Relaxed structures: Ba3LaAg4

Films of Ba3LaAg4 with (110) faces were cut to different thicknesses. Each has the bulk's composition, and bare surfaces. Indices refer to the conventional cell of the ordered crystal (P4/mmm). The in-plane lattice was held at the bulk's, and all atoms relaxed.

The (110) surface of Ba3LaAg4 (P4/mmm), 5.6 Å film, relaxed in r2SCAN:
16
Lattice="16.1658 0 0 0 5.656 0 0 0 15.776" pbc="T T F"
Ba 0 2.828 6.244
Ba 4.208 2.828 6.312
Ba 11.957 2.828 6.312
La 8.083 2.828 6.557
Ag 6.422 0 6.757
Ag 9.744 0 6.757
Ag 2.037 0 7.01
Ag 14.129 0 7.01
Ag 2.037 2.828 8.766
Ag 14.129 2.828 8.766
Ag 6.422 2.828 9.019
Ag 9.744 2.828 9.019
La 8.083 0 9.219
Ba 0 0 9.532
Ba 4.208 0 9.464
Ba 11.957 0 9.464

The (110) surface of Ba3LaAg4 (P4/mmm), 5.6 Å film, relaxed in PBEsol:
16
Lattice="15.8666 0 0 0 5.5472 0 0 0 15.776" pbc="T T F"
Ba 0 2.774 6.246
Ba 4.116 2.774 6.336
Ba 11.75 2.774 6.336
La 7.933 2.774 6.53
Ag 6.298 0 6.816
Ag 9.569 0 6.816
Ag 1.981 0 7.037
Ag 13.886 0 7.037
Ag 1.981 2.774 8.739
Ag 13.886 2.774 8.739
Ag 6.298 2.774 8.96
Ag 9.569 2.774 8.96
La 7.933 0 9.246
Ba 4.116 0 9.44
Ba 11.75 0 9.44
Ba 0 0 9.53

The (110) surface of Ba3LaAg4 (P4/mmm), 8.3 Å film, relaxed in r2SCAN:
24
Lattice="16.1658 0 0 0 5.656 0 0 0 18.552" pbc="T T F"
Ba 0 2.828 6.333
Ba 4.196 2.828 6.315
Ba 11.97 2.828 6.315
Ag 2.05 0 6.646
Ag 6.486 0 6.635
Ag 9.68 0 6.635
Ag 14.116 0 6.646
La 8.083 2.828 6.577
Ba 0 0 9.276
Ba 4.175 0 9.276
La 8.083 0 9.276
Ba 11.991 0 9.276
Ag 2.035 2.828 9.276
Ag 6.505 2.828 9.276
Ag 9.661 2.828 9.276
Ag 14.131 2.828 9.276
Ag 2.05 0 11.906
Ag 6.486 0 11.917
Ag 9.68 0 11.917
Ag 14.116 0 11.906
La 8.083 2.828 11.975
Ba 0 2.828 12.219
Ba 4.196 2.828 12.237
Ba 11.97 2.828 12.237

The (110) surface of Ba3LaAg4 (P4/mmm), 8.3 Å film, relaxed in PBEsol:
24
Lattice="15.8666 0 0 0 5.5472 0 0 0 18.552" pbc="T T F"
Ba 0 2.774 6.393
Ba 4.11 2.774 6.381
Ba 11.756 2.774 6.381
La 7.933 2.774 6.596
Ag 2.011 0 6.702
Ag 6.358 0 6.678
Ag 9.509 0 6.678
Ag 13.856 0 6.702
Ba 0 0 9.276
Ba 4.096 0 9.276
La 7.933 0 9.276
Ba 11.771 0 9.276
Ag 2.001 2.774 9.276
Ag 6.38 2.774 9.276
Ag 9.487 2.774 9.276
Ag 13.866 2.774 9.276
Ag 2.011 0 11.85
Ag 13.856 0 11.85
Ag 6.358 0 11.874
Ag 9.509 0 11.874
La 7.933 2.774 11.956
Ba 0 2.774 12.159
Ba 4.11 2.774 12.171
Ba 11.756 2.774 12.171

The (110) surface of Ba3LaAg4 (P4/mmm), 11.1 Å film, relaxed in r2SCAN:
32
Lattice="16.1658 0 0 0 5.656 0 0 0 21.328" pbc="T T F"
Ba 0 2.828 6.119
Ba 4.216 2.828 6.224
Ba 11.949 2.828 6.224
La 8.083 2.828 6.574
Ag 2.035 0 6.724
Ag 6.476 0 6.712
Ag 9.69 0 6.712
Ag 14.131 0 6.724
Ag 2.017 2.828 8.827
Ag 14.149 2.828 8.827
Ag 6.435 2.828 9.133
Ag 9.731 2.828 9.133
Ba 0 0 9.306
Ba 4.135 0 9.274
La 8.083 0 9.346
Ba 12.03 0 9.274
Ba 0 2.828 12.022
La 8.083 2.828 11.982
Ba 4.135 2.828 12.054
Ba 12.03 2.828 12.054
Ag 6.435 0 12.195
Ag 9.731 0 12.195
Ag 2.017 0 12.501
Ag 14.149 0 12.501
Ag 2.035 2.828 14.604
Ag 6.476 2.828 14.616
Ag 9.69 2.828 14.616
Ag 14.131 2.828 14.604
La 8.083 0 14.754
Ba 4.216 0 15.104
Ba 11.949 0 15.104
Ba 0 0 15.209

The (110) surface of Ba3LaAg4 (P4/mmm), 11.1 Å film, relaxed in PBEsol:
32
Lattice="15.8666 0 0 0 5.5472 0 0 0 21.328" pbc="T T F"
Ba 0 2.774 6.182
Ba 4.13 2.774 6.316
Ba 11.736 2.774 6.316
La 7.933 2.774 6.578
Ag 1.982 0 6.847
Ag 6.353 0 6.816
Ag 9.513 0 6.816
Ag 13.884 0 6.847
Ag 1.966 2.774 8.833
Ag 13.901 2.774 8.833
Ag 6.309 2.774 9.099
Ag 9.558 2.774 9.099
Ba 4.053 0 9.339
Ba 11.814 0 9.339
Ba 0 0 9.376
La 7.933 0 9.403
La 7.933 2.774 11.925
Ba 0 2.774 11.952
Ba 4.053 2.774 11.989
Ba 11.814 2.774 11.989
Ag 6.309 0 12.229
Ag 9.558 0 12.229
Ag 1.966 0 12.495
Ag 13.901 0 12.495
Ag 1.982 2.774 14.481
Ag 6.353 2.774 14.512
Ag 9.513 2.774 14.512
Ag 13.884 2.774 14.481
La 7.933 0 14.75
Ba 4.13 0 15.012
Ba 11.736 0 15.012
Ba 0 0 15.146

The (110) surface of Ba3LaAg4 (P4/mmm), 13.9 Å film, relaxed in r2SCAN:
40
Lattice="16.1658 0 0 0 5.656 0 0 0 24.104" pbc="T T F"
Ba 0 2.828 6.115
Ba 4.218 2.828 6.17
Ba 11.948 2.828 6.17
Ag 2.057 0 6.586
Ag 6.515 0 6.638
Ag 9.651 0 6.638
Ag 14.109 0 6.586
La 8.083 2.828 6.629
Ag 2.027 2.828 8.889
Ag 14.139 2.828 8.889
Ba 0 0 9.18
Ba 4.154 0 9.179
Ba 12.012 0 9.179
Ag 6.446 2.828 9.216
Ag 9.72 2.828 9.216
La 8.083 0 9.34
Ag 2.022 0 12.052
Ag 6.392 0 12.052
Ag 9.773 0 12.052
Ag 14.144 0 12.052
Ba 0 2.828 12.052
Ba 4.086 2.828 12.052
La 8.083 2.828 12.052
Ba 12.08 2.828 12.052
La 8.083 0 14.764
Ba 0 0 14.924
Ba 4.154 0 14.925
Ba 12.012 0 14.925
Ag 6.446 2.828 14.888
Ag 9.72 2.828 14.888
Ag 2.027 2.828 15.215
Ag 14.139 2.828 15.215
Ag 2.057 0 17.518
Ag 6.515 0 17.466
Ag 9.651 0 17.466
Ag 14.109 0 17.518
La 8.083 2.828 17.475
Ba 4.218 2.828 17.934
Ba 11.948 2.828 17.934
Ba 0 2.828 17.989

The (110) surface of Ba3LaAg4 (P4/mmm), 13.9 Å film, relaxed in PBEsol:
40
Lattice="15.8666 0 0 0 5.5472 0 0 0 24.104" pbc="T T F"
Ba 0 2.774 6.228
Ba 4.13 2.774 6.307
Ba 11.737 2.774 6.307
Ag 2.011 0 6.723
Ag 6.379 0 6.746
Ag 9.488 0 6.746
Ag 13.856 0 6.723
La 7.933 2.774 6.663
Ag 1.983 2.774 8.95
Ag 13.884 2.774 8.95
Ag 6.325 2.774 9.235
Ag 9.541 2.774 9.235
Ba 0 0 9.259
Ba 4.071 0 9.259
Ba 11.796 0 9.259
La 7.933 0 9.383
Ag 1.984 0 12.052
Ag 6.263 0 12.052
Ag 9.603 0 12.052
Ag 13.882 0 12.052
Ba 0 2.774 12.052
Ba 4.006 2.774 12.052
La 7.933 2.774 12.052
Ba 11.861 2.774 12.052
La 7.933 0 14.721
Ba 0 0 14.845
Ba 4.071 0 14.845
Ba 11.796 0 14.845
Ag 6.325 2.774 14.869
Ag 9.541 2.774 14.869
Ag 1.983 2.774 15.154
Ag 13.884 2.774 15.154
Ag 2.011 0 17.381
Ag 6.379 0 17.358
Ag 9.488 0 17.358
Ag 13.856 0 17.381
La 7.933 2.774 17.441
Ba 4.13 2.774 17.797
Ba 11.737 2.774 17.797
Ba 0 2.774 17.876
